Crystal record: MgCu2Zn2O5 (R3m)

MgCu2Zn2O5 was built from MgCd2Zn2O5 (R3m; itself made from ZnO by substitution) by replacing Cd by Cu.

Method
We optimised the atoms and lattice with plane-wave PBE in VASP, keeping the symmetry. For comparison we relaxed it with the machine-learned potential MACE-MPA-0.

Computing times, on virtual CPUs of a shared server
Method | k-points | One run
PBE (VASP) | 10×10×10 | 2.7 min on 6 CPUs
MACE-MPA-0 | n/a | under 1 s on 1 CPU
One run is the wall time to compute the 10-atom cell from scratch, at fixed geometry with those k-points, plus any analysis of its bands, orbitals and charges, which differs between methods.

The density of states is a broadened average over interpolated bands, and can be 20% or more from the value at the Fermi level itself.

Properties
Formation energy (eV/atom): PBE gives −1.241, MACE-MPA-0 gives −1.378
Volume per atom (Å³): PBE gives 12.08, MACE-MPA-0 gives 12.15
Bulk modulus (GPa): MACE-MPA-0 gives 122
Density of states at E_F (states/eV per atom): PBE gives 0.63

It has no band gap in PBE, and the states at the Fermi level are mainly Cu d and O p.

Stability
At 0 K, MACE-MPA-0 finds no imaginary vibration in a supercell of 40 atoms.

Structure
data_MgCu2Zn2O5
_symmetry_space_group_name_H-M 'R3m'
_symmetry_Int_Tables_number 160
_cell_length_a 3.248
_cell_length_b 3.248
_cell_length_c 39.688
_cell_angle_alpha 90
_cell_angle_beta 90
_cell_angle_gamma 120
loop_
_atom_site_label
_atom_site_fract_x
_atom_site_fract_y
_atom_site_fract_z
O1 0 0 0.3498
O2 0 0 0.7486
O3 0 0 0.1489
O4 0 0 0.5496
O5 0 0 0.95
Mg1 0 0 0.4011
Zn1 0 0 0.1997
Zn2 0 0 0.6008
Cu1 0 0 0.0017
Cu2 0 0 0.7999